Relaxed structures: TiCrAs

In TiCrAs, every Cr atom was replaced by V, Mo or W. Each began in the structure of TiCrAs, and the atoms and the lattice relaxed within its symmetry.

TiCrAs (P-62m), relaxed in r2SCAN (VASP):
{"group": "P-62m", "cell": {"a": 6.595, "c": 3.326}, "sites": [["As", "1a", 0, 0, 0], ["As", "2d", "1/3", "2/3", 0.5], ["Cr", "3g", 0, 0.7428, 0.5], ["Ti", "3f", 0, 0.4021, 0]]}

TiCrAs (P-62m), relaxed in LAK (VASP):
{"group": "P-62m", "cell": {"a": 6.659, "c": 3.339}, "sites": [["As", "1a", 0, 0, 0], ["As", "2d", "1/3", "2/3", 0.5], ["Cr", "3g", 0, 0.7422, 0.5], ["Ti", "3f", 0, 0.3983, 0]]}

TiVAs (P-62m), spin-polarized, relaxed in PBEsol (VASP):
{"group": "P-62m", "cell": {"a": 6.651, "c": 3.412}, "sites": [["As", "1a", 0, 0, 0], ["As", "2d", "1/3", "2/3", 0.5], ["Ti", "3f", 0, 0.4052, 0], ["V", "3g", 0, 0.7435, 0.5]]}

TiMoAs (P-62m), relaxed in PBEsol (VASP):
{"group": "P-62m", "cell": {"a": 6.895, "c": 3.325}, "sites": [["As", "1a", 0, 0, 0], ["As", "2d", "1/3", "2/3", 0.5], ["Mo", "3g", 0, 0.7379, 0.5], ["Ti", "3f", 0, 0.4003, 0]]}

TiWAs (P-62m), relaxed in PBEsol (VASP):
{"group": "P-62m", "cell": {"a": 6.925, "c": 3.308}, "sites": [["As", "1a", 0, 0, 0], ["As", "2d", "1/3", "2/3", 0.5], ["Ti", "3f", 0, 0.3999, 0], ["W", "3g", 0, 0.7368, 0.5]]}

TiWAs (P-62m), relaxed in LAK (VASP):
{"group": "P-62m", "cell": {"a": 6.978, "c": 3.366}, "sites": [["As", "1a", 0, 0, 0], ["As", "2d", "1/3", "2/3", 0.5], ["Ti", "3f", 0, 0.4015, 0], ["W", "3g", 0, 0.7374, 0.5]]}

TiVAs (P-62m), held on the lattice of TiCrAs, spin-polarized, relaxed in r2SCAN (VASP):
{"group": "P-62m", "cell": {"a": 6.595, "c": 3.326}, "sites": [["As", "1a", 0, 0, 0], ["As", "2d", "1/3", "2/3", 0.5], ["Ti", "3f", 0, 0.4044, 0], ["V", "3g", 0, 0.7413, 0.5]]}

TiVAs (P-62m), held on the lattice of TiCrAs, spin-polarized, relaxed in PBEsol (VASP):
{"group": "P-62m", "cell": {"a": 6.559, "c": 3.293}, "sites": [["As", "1a", 0, 0, 0], ["As", "2d", "1/3", "2/3", 0.5], ["Ti", "3f", 0, 0.4035, 0], ["V", "3g", 0, 0.741, 0.5]]}
